Relaxed structures: V2AlC

A uniaxial stress strained V2AlC along [11-20]. Positive strain is tensile. The atoms and the rest of the lattice relaxed, so that the only stress is the imposed one.

V2AlC (P63/mmc), -1% uniaxial strain along [11-20], relaxed in r2SCAN (our DFT code):
{"group": "Cmcm", "cell": {"a": 2.857, "b": 5.007, "c": 13.15}, "sites": [["Al", "4c", 0, 0.3359, 0.25], ["C", "4a", 0, 0, 0], ["V", "8f", 0, 0.3328, 0.5857]]}

V2AlC (P63/mmc), -1% uniaxial strain along [11-20], relaxed in PBEsol (our DFT code):
{"group": "Cmcm", "cell": {"a": 2.85, "b": 4.993, "c": 13.06}, "sites": [["Al", "4c", 0, 0.3358, 0.25], ["C", "4a", 0, 0, 0], ["V", "8f", 0, 0.3327, 0.5853]]}

V2AlC (P63/mmc), -1% uniaxial strain along [11-20], relaxed in LDA (VASP):
{"group": "Cmcm", "cell": {"a": 2.833, "b": 4.964, "c": 12.953}, "sites": [["Al", "4c", 0, 0.3358, 0.25], ["C", "4a", 0, 0, 0], ["V", "8f", 0, 0.3327, 0.5856]]}

V2AlC (P63/mmc), -1% uniaxial strain along [11-20], relaxed in r2SCAN+D3(BJ)-ATM (our DFT code):
{"group": "Cmcm", "cell": {"a": 2.848, "b": 4.991, "c": 13.109}, "sites": [["Al", "4c", 0, 0.336, 0.25], ["C", "4a", 0, 0, 0], ["V", "8f", 0, 0.3327, 0.586]]}

V2AlC (P63/mmc), -1% uniaxial strain along [11-20], relaxed in HSE06 (our DFT code):
{"group": "Cmcm", "cell": {"a": 2.836, "b": 4.971, "c": 13.057}, "sites": [["Al", "4c", 0, 0.336, 0.25], ["C", "4a", 0, 0, 0], ["V", "8f", 0, 0.3327, 0.586]]}

V2AlC (P63/mmc), -2% uniaxial strain along [11-20], relaxed in r2SCAN (our DFT code):
{"group": "Cmcm", "cell": {"a": 2.828, "b": 5.016, "c": 13.183}, "sites": [["Al", "4c", 0, 0.3384, 0.25], ["C", "4a", 0, 0, 0], ["V", "8f", 0, 0.3321, 0.5859]]}

V2AlC (P63/mmc), -2% uniaxial strain along [11-20], relaxed in PBEsol (our DFT code):
{"group": "Cmcm", "cell": {"a": 2.821, "b": 5.0, "c": 13.096}, "sites": [["Al", "4c", 0, 0.3383, 0.25], ["C", "4a", 0, 0, 0], ["V", "8f", 0, 0.3321, 0.5855]]}

V2AlC (P63/mmc), -2% uniaxial strain along [11-20], relaxed in LDA (VASP):
{"group": "Cmcm", "cell": {"a": 2.805, "b": 4.971, "c": 12.99}, "sites": [["Al", "4c", 0, 0.3383, 0.25], ["C", "4a", 0, 0, 0], ["V", "8f", 0, 0.332, 0.5858]]}

V2AlC (P63/mmc), -2% uniaxial strain along [11-20], relaxed in r2SCAN+D3(BJ)-ATM (our DFT code):
{"group": "Cmcm", "cell": {"a": 2.819, "b": 5.0, "c": 13.142}, "sites": [["Al", "4c", 0, 0.3386, 0.25], ["C", "4a", 0, 0, 0], ["V", "8f", 0, 0.3321, 0.5862]]}

V2AlC (P63/mmc), -2% uniaxial strain along [11-20], relaxed in HSE06 (our DFT code):
{"group": "Cmcm", "cell": {"a": 2.808, "b": 4.986, "c": 13.089}, "sites": [["Al", "4c", 0, 0.339, 0.25], ["C", "4a", 0, 0, 0], ["V", "8f", 0, 0.3318, 0.5861]]}

V2AlC (P63/mmc), -3% uniaxial strain along [11-20], relaxed in r2SCAN (our DFT code):
{"group": "Cmcm", "cell": {"a": 2.8, "b": 5.026, "c": 13.216}, "sites": [["Al", "4c", 0, 0.3411, 0.25], ["C", "4a", 0, 0, 0], ["V", "8f", 0, 0.3314, 0.5861]]}

V2AlC (P63/mmc), -3% uniaxial strain along [11-20], relaxed in PBEsol (our DFT code):
{"group": "Cmcm", "cell": {"a": 2.792, "b": 5.008, "c": 13.132}, "sites": [["Al", "4c", 0, 0.3408, 0.25], ["C", "4a", 0, 0, 0], ["V", "8f", 0, 0.3313, 0.5857]]}

V2AlC (P63/mmc), -3% uniaxial strain along [11-20], relaxed in LDA (VASP):
{"group": "Cmcm", "cell": {"a": 2.776, "b": 4.979, "c": 13.027}, "sites": [["Al", "4c", 0, 0.3409, 0.25], ["C", "4a", 0, 0, 0], ["V", "8f", 0, 0.3313, 0.5859]]}

V2AlC (P63/mmc), -3% uniaxial strain along [11-20], relaxed in SOGGA (VASP):
{"group": "Cmcm", "cell": {"a": 2.785, "b": 4.997, "c": 13.135}, "sites": [["Al", "4c", 0, 0.3412, 0.25], ["C", "4a", 0, 0, 0], ["V", "8f", 0, 0.3312, 0.5857]]}

V2AlC (P63/mmc), -3% uniaxial strain along [11-20], relaxed in r2SCAN+D3(BJ)-ATM (our DFT code):
{"group": "Cmcm", "cell": {"a": 2.79, "b": 5.01, "c": 13.174}, "sites": [["Al", "4c", 0, 0.3414, 0.25], ["C", "4a", 0, 0, 0], ["V", "8f", 0, 0.3313, 0.5864]]}

V2AlC (P63/mmc), -3% uniaxial strain along [11-20], relaxed in HSE06 (our DFT code):
{"group": "Cmcm", "cell": {"a": 2.779, "b": 5.0, "c": 13.122}, "sites": [["Al", "4c", 0, 0.342, 0.25], ["C", "4a", 0, 0, 0], ["V", "8f", 0, 0.3308, 0.5863]]}

V2AlC (P63/mmc), -3% uniaxial strain along [11-20], relaxed in optB88-vdW (CP2K):
{"group": "Cmcm", "cell": {"a": 2.824, "b": 5.067, "c": 13.195}, "sites": [["Al", "4c", 0, 0.34, 0.25], ["C", "4a", 0, 0, 0], ["V", "8f", 0, 0.3314, 0.5862]]}

V2AlC (P63/mmc), -3% uniaxial strain along [11-20], other dimensions held, relaxed in r2SCAN (our DFT code):
{"group": "Cmcm", "cell": {"a": 2.8, "b": 4.999, "c": 13.116}, "sites": [["Al", "4c", 0, 0.3402, 0.25], ["C", "4a", 0, 0, 0], ["V", "8f", 0, 0.3316, 0.5865]]}

V2AlC (P63/mmc), -3% uniaxial strain along [11-20], other dimensions held, relaxed in PBEsol (our DFT code):
{"group": "Cmcm", "cell": {"a": 2.792, "b": 4.986, "c": 13.024}, "sites": [["Al", "4c", 0, 0.3401, 0.25], ["C", "4a", 0, 0, 0], ["V", "8f", 0, 0.3315, 0.5861]]}

V2AlC (P63/mmc), -3% uniaxial strain along [11-20], other dimensions held, relaxed in LDA (VASP):
{"group": "Cmcm", "cell": {"a": 2.776, "b": 4.957, "c": 12.915}, "sites": [["Al", "4c", 0, 0.3402, 0.25], ["C", "4a", 0, 0, 0], ["V", "8f", 0, 0.3315, 0.5864]]}

V2AlC (P63/mmc), -3% uniaxial strain along [11-20], other dimensions held, relaxed in r2SCAN+D3(BJ)-ATM (our DFT code):
{"group": "Cmcm", "cell": {"a": 2.79, "b": 4.982, "c": 13.075}, "sites": [["Al", "4c", 0, 0.3404, 0.25], ["C", "4a", 0, 0, 0], ["V", "8f", 0, 0.3316, 0.5869]]}

V2AlC (P63/mmc), -3% uniaxial strain along [11-20], other dimensions held, relaxed in HSE06 (our DFT code):
{"group": "Cmcm", "cell": {"a": 2.779, "b": 4.962, "c": 13.02}, "sites": [["Al", "4c", 0, 0.3406, 0.25], ["C", "4a", 0, 0, 0], ["V", "8f", 0, 0.3313, 0.5868]]}
